Relaxed structures: BaO

In BaO, a fraction x of the Ba atoms was replaced by Mg. Every composition used one cell of 16 atoms with 8 of these sites, and the atoms and the lattice relaxed.

Ba3MgO4 (P63/mmc), unstable to distortion according to a learned potential, relaxed in PBEsol (VASP):
{"group": "P6_3/mmc", "cell": {"a": 7.269, "c": 6.336}, "sites": [["Ba", "6h", 0.1669, 0.3339, 0.25], ["Mg", "2d", "1/3", "2/3", 0.75], ["O", "2a", 0, 0, 0], ["O", "6g", 0, 0.5, 0]]}

Ba3MgO4 (P63/mmc), unstable to distortion according to a learned potential, relaxed in AM05 (SIESTA):
{"group": "P6_3/mmc", "cell": {"a": 7.317, "c": 6.366}, "sites": [["Ba", "6h", 0.1669, 0.3337, 0.75], ["Mg", "2c", "1/3", "2/3", 0.25], ["O", "2a", 0, 0, 0], ["O", "6g", 0, 0.5, 0]]}

BaMgO2 (Pmma), relaxed in r2SCAN (VASP) (doubtful: two programs disagree under PBEsol):
{"group": "Pmma", "cell": {"a": 5.843, "b": 3.138, "c": 8.152}, "sites": [["Ba", "2e", 0.25, 0, 0.3586], ["Mg", "2f", 0.25, 0.5, 0.97], ["O", "2a", 0, 0, 0], ["O", "2d", 0, 0.5, 0.5]]}

BaMgO2 (Pmma), relaxed in PBEsol (VASP) (doubtful: two programs disagree under PBEsol):
{"group": "Pmma", "cell": {"a": 5.833, "b": 3.136, "c": 7.89}, "sites": [["Ba", "2e", 0.25, 0, 0.3558], ["Mg", "2f", 0.25, 0.5, 0.9637], ["O", "2a", 0, 0, 0], ["O", "2d", 0, 0.5, 0.5]]}

BaMg7O8 (P-6m2), unstable to distortion according to a learned potential, relaxed in PBEsol (VASP):
{"group": "P-6m2", "cell": {"a": 6.158, "c": 5.414}, "sites": [["Ba", "1e", "2/3", "1/3", 0], ["Mg", "1d", "1/3", "2/3", 0.5], ["Mg", "3j", 0.1726, 0.3453, 0], ["Mg", "3k", 0.3215, 0.1607, 0.5], ["O", "2g", 0, 0, 0.2486], ["O", "6n", 0.0302, 0.5151, 0.2648]]}

BaMg7O8 (P-6m2), unstable to distortion according to a learned potential, relaxed in AM05 (SIESTA):
{"group": "P-6m2", "cell": {"a": 6.216, "c": 5.447}, "sites": [["Ba", "1e", "2/3", "1/3", 0], ["Mg", "1d", "1/3", "2/3", 0.5], ["Mg", "3j", 0.1725, 0.345, 0], ["Mg", "3k", 0.3217, 0.1609, 0.5], ["O", "2g", 0, 0, 0.2481], ["O", "6n", 0.0298, 0.5149, 0.2646]]}

MgO (P63/mmc), relaxed in r2SCAN (VASP):
{"group": "P6_3/mmc", "cell": {"a": 2.918, "c": 5.166}, "sites": [["Mg", "2d", "1/3", "2/3", 0.75], ["O", "2a", 0, 0, 0]]}

MgO (P63/mmc), relaxed in PBEsol (VASP):
{"group": "P6_3/mmc", "cell": {"a": 2.929, "c": 5.183}, "sites": [["Mg", "2c", "1/3", "2/3", 0.25], ["O", "2a", 0, 0, 0]]}

MgO (P63/mmc), relaxed in AM05 (SIESTA):
{"group": "P6_3/mmc", "cell": {"a": 2.959, "c": 5.221}, "sites": [["Mg", "2c", "1/3", "2/3", 0.25], ["O", "2a", 0, 0, 0]]}
